Relaxed structures: Ir3Rh5

Films of Ir3Rh5 with (110) faces were cut to different thicknesses. Each has the bulk's composition, and bare surfaces. Indices refer to the conventional cell of the ordered crystal (P4/mmm). On the cubic axes of the simpler crystal in which Rh and Ir aren't told apart, (110) is of the type {100}. The in-plane lattice was held at the bulk's, and all atoms relaxed.

The (110) surface of Ir3Rh5 (P4/mmm), 3.8 Å film, relaxed in r2SCAN:
16
Lattice="15.2996 0 0 0 3.8129 0 0 0 14.898" pbc="T T F"
Rh 5.741 0 6.542
Rh 9.558 0 6.542
Rh 0 1.906 6.517
Ir 1.917 0 6.648
Ir 13.382 0 6.648
Rh 3.818 1.906 6.552
Rh 11.482 1.906 6.552
Ir 7.65 1.906 6.658
Ir 7.65 0 8.24
Rh 3.818 0 8.346
Rh 11.482 0 8.346
Ir 1.917 1.906 8.25
Ir 13.382 1.906 8.25
Rh 0 0 8.381
Rh 5.741 1.906 8.356
Rh 9.558 1.906 8.356

The (110) surface of Ir3Rh5 (P4/mmm), 3.8 Å film, relaxed in PBEsol:
16
Lattice="15.2208 0 0 0 3.7959 0 0 0 14.898" pbc="T T F"
Rh 0 1.898 6.539
Ir 1.909 0 6.631
Rh 5.715 0 6.557
Rh 9.506 0 6.557
Ir 13.312 0 6.631
Rh 3.799 1.898 6.562
Ir 7.61 1.898 6.636
Rh 11.422 1.898 6.562
Rh 3.799 0 8.336
Ir 7.61 0 8.262
Rh 11.422 0 8.336
Ir 1.909 1.898 8.267
Rh 5.715 1.898 8.341
Rh 9.506 1.898 8.341
Ir 13.312 1.898 8.267
Rh 0 0 8.359

The (110) surface of Ir3Rh5 (P4/mmm), 5.7 Å film, relaxed in r2SCAN:
24
Lattice="15.2996 0 0 0 3.8129 0 0 0 16.7959" pbc="T T F"
Ir 1.923 0 6.602
Rh 5.781 0 6.553
Rh 9.518 0 6.553
Ir 13.376 0 6.602
Rh 0 1.906 6.55
Rh 3.789 1.906 6.556
Ir 7.65 1.906 6.606
Rh 11.51 1.906 6.556
Rh 0 0 8.398
Rh 3.848 0 8.398
Ir 7.65 0 8.398
Rh 11.451 0 8.398
Ir 1.919 1.906 8.398
Rh 5.718 1.906 8.398
Rh 9.582 1.906 8.398
Ir 13.381 1.906 8.398
Ir 1.923 0 10.194
Rh 5.781 0 10.243
Rh 9.518 0 10.243
Ir 13.376 0 10.194
Rh 0 1.906 10.246
Rh 3.789 1.906 10.24
Ir 7.65 1.906 10.19
Rh 11.51 1.906 10.24

The (110) surface of Ir3Rh5 (P4/mmm), 5.7 Å film, relaxed in PBEsol:
24
Lattice="15.2208 0 0 0 3.7959 0 0 0 16.7959" pbc="T T F"
Ir 1.914 0 6.603
Rh 5.743 0 6.563
Rh 9.478 0 6.563
Ir 13.307 0 6.603
Rh 0 1.898 6.558
Rh 3.777 1.898 6.564
Ir 7.61 1.898 6.607
Rh 11.444 1.898 6.564
Rh 0 0 8.398
Rh 3.824 0 8.398
Ir 7.61 0 8.398
Rh 11.397 0 8.398
Ir 1.908 1.898 8.398
Rh 5.693 1.898 8.398
Rh 9.528 1.898 8.398
Ir 13.312 1.898 8.398
Ir 1.914 0 10.193
Rh 5.743 0 10.233
Rh 9.478 0 10.233
Ir 13.307 0 10.193
Rh 0 1.898 10.238
Rh 3.777 1.898 10.232
Ir 7.61 1.898 10.189
Rh 11.444 1.898 10.232

The (110) surface of Ir3Rh5 (P4/mmm), 7.6 Å film, relaxed in r2SCAN:
32
Lattice="15.2996 0 0 0 3.8129 0 0 0 18.6939" pbc="T T F"
Rh 5.783 0 6.54
Rh 9.517 0 6.54
Rh 0 1.906 6.536
Rh 3.79 1.906 6.531
Rh 11.51 1.906 6.531
Ir 1.92 0 6.584
Ir 13.38 0 6.584
Ir 7.65 1.906 6.588
Rh 0 0 8.395
Rh 3.82 0 8.38
Ir 7.65 0 8.37
Rh 11.48 0 8.38
Ir 1.926 1.906 8.362
Rh 5.741 1.906 8.387
Rh 9.558 1.906 8.387
Ir 13.373 1.906 8.362
Ir 1.926 0 10.332
Rh 5.741 0 10.307
Rh 9.558 0 10.307
Ir 13.373 0 10.332
Rh 0 1.906 10.299
Rh 3.82 1.906 10.314
Ir 7.65 1.906 10.324
Rh 11.48 1.906 10.314
Ir 7.65 0 12.106
Ir 1.92 1.906 12.109
Ir 13.38 1.906 12.109
Rh 0 0 12.158
Rh 3.79 0 12.163
Rh 11.51 0 12.163
Rh 5.783 1.906 12.154
Rh 9.517 1.906 12.154

The (110) surface of Ir3Rh5 (P4/mmm), 7.6 Å film, relaxed in PBEsol:
32
Lattice="15.2208 0 0 0 3.7959 0 0 0 18.6939" pbc="T T F"
Rh 3.778 1.898 6.546
Rh 11.443 1.898 6.546
Ir 1.91 0 6.589
Rh 5.745 0 6.555
Rh 9.476 0 6.555
Ir 13.311 0 6.589
Rh 0 1.898 6.551
Ir 7.61 1.898 6.592
Rh 0 0 8.397
Rh 3.8 0 8.384
Ir 7.61 0 8.378
Rh 11.42 0 8.384
Ir 1.917 1.898 8.371
Rh 5.713 1.898 8.389
Rh 9.508 1.898 8.389
Ir 13.304 1.898 8.371
Ir 1.917 0 10.323
Rh 5.713 0 10.305
Rh 9.508 0 10.305
Ir 13.304 0 10.323
Rh 0 1.898 10.297
Rh 3.8 1.898 10.31
Ir 7.61 1.898 10.315
Rh 11.42 1.898 10.31
Rh 0 0 12.143
Rh 3.778 0 12.147
Ir 7.61 0 12.101
Rh 11.443 0 12.147
Ir 1.91 1.898 12.105
Rh 5.745 1.898 12.139
Rh 9.476 1.898 12.139
Ir 13.311 1.898 12.105

The (110) surface of Ir3Rh5 (P4/mmm), 9.5 Å film, relaxed in r2SCAN:
40
Lattice="15.2996 0 0 0 3.8129 0 0 0 20.5918" pbc="T T F"
Rh 5.778 0 6.541
Rh 9.522 0 6.541
Rh 0 1.906 6.542
Rh 3.794 1.906 6.54
Rh 11.506 1.906 6.54
Ir 1.919 0 6.58
Ir 13.381 0 6.58
Ir 7.65 1.906 6.586
Rh 0 0 8.388
Rh 3.823 0 8.37
Ir 7.65 0 8.355
Rh 11.476 0 8.37
Ir 1.925 1.906 8.35
Rh 5.741 1.906 8.38
Rh 9.558 1.906 8.38
Ir 13.374 1.906 8.35
Ir 1.929 0 10.296
Rh 5.763 0 10.296
Rh 9.537 0 10.296
Ir 13.371 0 10.296
Rh 0 1.906 10.296
Rh 3.803 1.906 10.296
Ir 7.65 1.906 10.296
Rh 11.496 1.906 10.296
Rh 0 0 12.204
Rh 3.823 0 12.222
Ir 7.65 0 12.237
Rh 11.476 0 12.222
Ir 1.925 1.906 12.242
Rh 5.741 1.906 12.212
Rh 9.558 1.906 12.212
Ir 13.374 1.906 12.242
Ir 1.919 0 14.012
Ir 13.381 0 14.012
Ir 7.65 1.906 14.006
Rh 5.778 0 14.051
Rh 9.522 0 14.051
Rh 0 1.906 14.05
Rh 3.794 1.906 14.052
Rh 11.506 1.906 14.052

The (110) surface of Ir3Rh5 (P4/mmm), 9.5 Å film, relaxed in PBEsol:
40
Lattice="15.2208 0 0 0 3.7959 0 0 0 20.5918" pbc="T T F"
Ir 1.91 0 6.592
Rh 5.742 0 6.559
Rh 9.479 0 6.559
Ir 13.31 0 6.592
Rh 0 1.898 6.557
Rh 3.78 1.898 6.557
Ir 7.61 1.898 6.597
Rh 11.441 1.898 6.557
Rh 0 0 8.393
Rh 3.805 0 8.379
Ir 7.61 0 8.368
Rh 11.416 0 8.379
Ir 1.914 1.898 8.363
Rh 5.711 1.898 8.386
Rh 9.509 1.898 8.386
Ir 13.307 1.898 8.363
Ir 1.919 0 10.296
Rh 5.731 0 10.296
Rh 9.49 0 10.296
Ir 13.301 0 10.296
Rh 0 1.898 10.296
Rh 3.786 1.898 10.296
Ir 7.61 1.898 10.296
Rh 11.435 1.898 10.296
Rh 0 0 12.199
Rh 3.805 0 12.213
Ir 7.61 0 12.224
Rh 11.416 0 12.213
Ir 1.914 1.898 12.229
Rh 5.711 1.898 12.205
Rh 9.509 1.898 12.205
Ir 13.307 1.898 12.229
Ir 1.91 0 14
Rh 5.742 0 14.033
Rh 9.479 0 14.033
Ir 13.31 0 14
Rh 0 1.898 14.035
Rh 3.78 1.898 14.034
Ir 7.61 1.898 13.995
Rh 11.441 1.898 14.034
